Relaxed structures: Y3Ti3Al2C2

One point defect at a time was put into Y3Ti3Al2C2: Al vacancy (8-fold site); Ti interstitial. The perfect cell has 30 atoms. Its lattice was held, and the atoms relaxed.

A neutral Al vacancy (8-fold site) in Y3Ti3Al2C2 (P4mm), 30-atom cell, relaxed in PBE:
{"group": "Cmm2", "cell": {"a": 6.414, "b": 19.242, "c": 9.126}, "sites": [["Al", "2a", 0, 0, 0.0276], ["Al", "4e", 0, 0.3304, 0.0227], ["Al", "4e", 0, 0.3345, 0.4662], ["C", "2b", 0, 0.5, 0.2406], ["C", "2b", 0, 0.5, 0.7865], ["C", "4e", 0, 0.165, 0.2351], ["C", "4e", 0, 0.1686, 0.7864], ["Ti", "2b", 0, 0.5, 0.0155], ["Ti", "4c", 0.25, 0.25, 0.2394], ["Ti", "4e", 0, 0.1788, 0.0103], ["Ti", "8f", 0.2459, 0.4144, 0.2184], ["Y", "2b", 0, 0.5, 0.4931], ["Y", "4c", 0.25, 0.25, 0.738], ["Y", "4e", 0, 0.1545, 0.4862], ["Y", "8f", 0.25, 0.4158, 0.7829]]}

A neutral Ti interstitial in Y3Ti3Al2C2 (P4mm), 30-atom cell, relaxed in PBE:
31
Lattice="4.5361 0 -4.5346 0 9.1259 0 9.07 0 4.5369" pbc="T T T"
Al 4.482 5.05 -4.476
Al 4.615 8.721 -4.375
Ti 6.978 9.085 -2.499
Y 4.53 1.992 -2.271
C 6.83 2.086 -2.341
C 6.805 7.031 -2.218
C 2.267 7.323 -2.187
Y 6.729 4.675 -2.067
Ti 4.489 7.147 -2.107
Ti 2.402 9.115 -0.979
Ti 11.298 6.893 -0.166
Al 9.023 8.798 -0.22
Y 2.117 2.834 -0.072
Al 9.073 5.128 -0.111
Y 7.182 1.961 -0.036
Al 4.507 5.031 0.013
Ti 6.873 7.052 -0.008
Y 10.949 2.674 0.06
Al 4.816 8.891 0.103
Ti 2.225 6.817 0.151
Ti 11.273 9.119 1.138
Y 4.549 2.344 1.715
Y 7.045 4.674 2.138
Y 11.287 4.929 2.234
Ti 4.554 6.949 2.162
C 6.844 7.05 2.196
C 11.287 1.746 2.293
C 6.735 2.125 2.348
Ti 9.115 7.282 2.257
Ti 6.509 9.099 2.431
Y 8.971 1.728 2.657
